Relaxed structures: Zr2CuZn6

The outermost plane of Zn on both faces of a (0001) film of Zr2CuZn6 was replaced by Mg, Ag or Hg. The film has 18 atoms in its cell. They relaxed, at the in-plane lattice that an earlier step gave it.

A (0001) film of Zr2CuZn6, about 11 Å thick (on the ordered crystal's own axes), relaxed in PBEsol:
18
Lattice="5.3854 0 0 -2.6927 4.6639 0 0 0 22.0609" pbc="T T F"
Zn 0 1.597 6.439
Zn -1.31 3.865 6.439
Zn 1.31 3.865 6.439
Zr 2.693 1.555 7.63
Cu 0 0 8.273
Zr 0 3.109 8.964
Zn 1.419 0.819 10.07
Zn 3.967 0.819 10.07
Zn 2.693 3.026 10.07
Zn 0 1.638 11.99
Zn -1.274 3.845 11.99
Zn 1.274 3.845 11.99
Zr 2.693 1.555 13.096
Cu 0 0 13.788
Zr 0 3.109 14.431
Zn 1.383 0.799 15.622
Zn 4.002 0.799 15.622
Zn 2.693 3.067 15.622

A (0001) film of Zr2CuZn6, about 11 Å thick (on the ordered crystal's own axes), relaxed in r2SCAN:
18
Lattice="5.3854 0 0 -2.6927 4.6639 0 0 0 22.0609" pbc="T T F"
Zn 0 1.59 6.37
Zn -1.316 3.869 6.37
Zn 1.316 3.869 6.37
Zr 2.693 1.555 7.585
Cu 0 0 8.232
Zr 0 3.109 8.918
Zn 1.413 0.816 10.058
Zn 3.973 0.816 10.058
Zn 2.693 3.033 10.058
Zn 0 1.631 12.003
Zn -1.28 3.848 12.003
Zn 1.28 3.848 12.003
Zr 2.693 1.555 13.143
Cu 0 0 13.829
Zr 0 3.109 14.476
Zn 1.377 0.795 15.691
Zn 4.009 0.795 15.691
Zn 2.693 3.074 15.691

A (0001) film of Zr2CuZn6, about 11 Å thick (on the ordered crystal's own axes), with Mg for the outermost Zn, relaxed in PBEsol:
18
Lattice="5.3854 0 0 -2.6927 4.6639 0 0 0 22.1827" pbc="T T F"
Mg 0 1.555 6.132
Mg -1.346 3.886 6.132
Mg 1.346 3.886 6.132
Zr 2.693 1.555 7.774
Cu 0 0 8.251
Zr 0 3.109 9.08
Zn 1.397 0.807 10.123
Zn 3.988 0.807 10.123
Zn 2.693 3.051 10.123
Zn 0 1.613 12.059
Zn -1.296 3.857 12.059
Zn 1.296 3.857 12.059
Zr 2.693 1.555 13.103
Cu 0 0 13.932
Zr 0 3.109 14.408
Mg 1.347 0.777 16.051
Mg 4.039 0.777 16.051
Mg 2.693 3.109 16.051

A (0001) film of Zr2CuZn6, about 11 Å thick (on the ordered crystal's own axes), with Mg for the outermost Zn, relaxed in r2SCAN:
18
Lattice="5.3854 0 0 -2.6927 4.6639 0 0 0 22.1827" pbc="T T F"
Mg 0 1.552 6.052
Mg -1.348 3.888 6.052
Mg 1.348 3.888 6.052
Zr 2.693 1.555 7.724
Cu 0 0 8.197
Zr 0 3.109 9.003
Zn 1.39 0.803 10.107
Zn 3.995 0.803 10.107
Zn 2.693 3.059 10.107
Zn 0 1.605 12.075
Zn -1.302 3.861 12.075
Zn 1.302 3.861 12.075
Zr 2.693 1.555 13.179
Cu 0 0 13.986
Zr 0 3.109 14.458
Mg 1.344 0.776 16.131
Mg 4.041 0.776 16.131
Mg 2.693 3.112 16.131

A (0001) film of Zr2CuZn6, about 11 Å thick (on the ordered crystal's own axes), with Ag for the outermost Zn, relaxed in PBEsol:
18
Lattice="5.3854 0 0 -2.6927 4.6639 0 0 0 22.1827" pbc="T T F"
Ag 0 1.573 6.307
Ag -1.331 3.877 6.307
Ag 1.331 3.877 6.307
Zr 2.693 1.555 7.745
Cu 0 0 8.332
Zr 0 3.109 9.133
Zn 1.408 0.813 10.134
Zn 3.978 0.813 10.134
Zn 2.693 3.038 10.134
Zn 0 1.626 12.049
Zn -1.285 3.851 12.049
Zn 1.285 3.851 12.049
Zr 2.693 1.555 13.05
Cu 0 0 13.85
Zr 0 3.109 14.437
Ag 1.362 0.786 15.876
Ag 4.023 0.786 15.876
Ag 2.693 3.091 15.876

A (0001) film of Zr2CuZn6, about 11 Å thick (on the ordered crystal's own axes), with Ag for the outermost Zn, relaxed in r2SCAN:
18
Lattice="5.3854 0 0 -2.6927 4.6639 0 0 0 22.1827" pbc="T T F"
Ag 0 1.57 6.217
Ag -1.333 3.879 6.217
Ag 1.333 3.879 6.217
Zr 2.693 1.555 7.73
Cu 0 0 8.28
Zr 0 3.109 9.129
Zn 1.399 0.808 10.121
Zn 3.986 0.808 10.121
Zn 2.693 3.048 10.121
Zn 0 1.616 12.062
Zn -1.293 3.856 12.062
Zn 1.293 3.856 12.062
Zr 2.693 1.555 13.053
Cu 0 0 13.903
Zr 0 3.109 14.453
Ag 1.36 0.785 15.966
Ag 4.025 0.785 15.966
Ag 2.693 3.094 15.966

A (0001) film of Zr2CuZn6, about 11 Å thick (on the ordered crystal's own axes), with Hg for the outermost Zn, relaxed in PBEsol:
18
Lattice="5.3854 0 0 -2.6927 4.6639 0 0 0 22.1827" pbc="T T F"
Hg 0 1.562 6.16
Hg -1.34 3.883 6.16
Hg 1.34 3.883 6.16
Zr 2.693 1.555 7.717
Cu 0 0 8.372
Zr 0 3.109 9.249
Zn 1.42 0.82 10.136
Zn 3.966 0.82 10.136
Zn 2.693 3.025 10.136
Zn 0 1.639 12.046
Zn -1.273 3.844 12.046
Zn 1.273 3.844 12.046
Zr 2.693 1.555 12.934
Cu 0 0 13.811
Zr 0 3.109 14.466
Hg 1.353 0.781 16.023
Hg 4.033 0.781 16.023
Hg 2.693 3.102 16.023

A (0001) film of Zr2CuZn6, about 11 Å thick (on the ordered crystal's own axes), with Hg for the outermost Zn, relaxed in r2SCAN:
18
Lattice="5.3854 0 0 -2.6927 4.6639 0 0 0 22.1827" pbc="T T F"
Hg 0 1.561 6.081
Hg -1.341 3.884 6.081
Hg 1.341 3.884 6.081
Zr 2.693 1.555 7.684
Cu 0 0 8.339
Zr 0 3.109 9.221
Zn 1.414 0.817 10.126
Zn 3.971 0.817 10.126
Zn 2.693 3.031 10.126
Zn 0 1.633 12.057
Zn -1.278 3.847 12.057
Zn 1.278 3.847 12.057
Zr 2.693 1.555 12.962
Cu 0 0 13.844
Zr 0 3.109 14.498
Hg 1.352 0.78 16.102
Hg 4.034 0.78 16.102
Hg 2.693 3.103 16.102
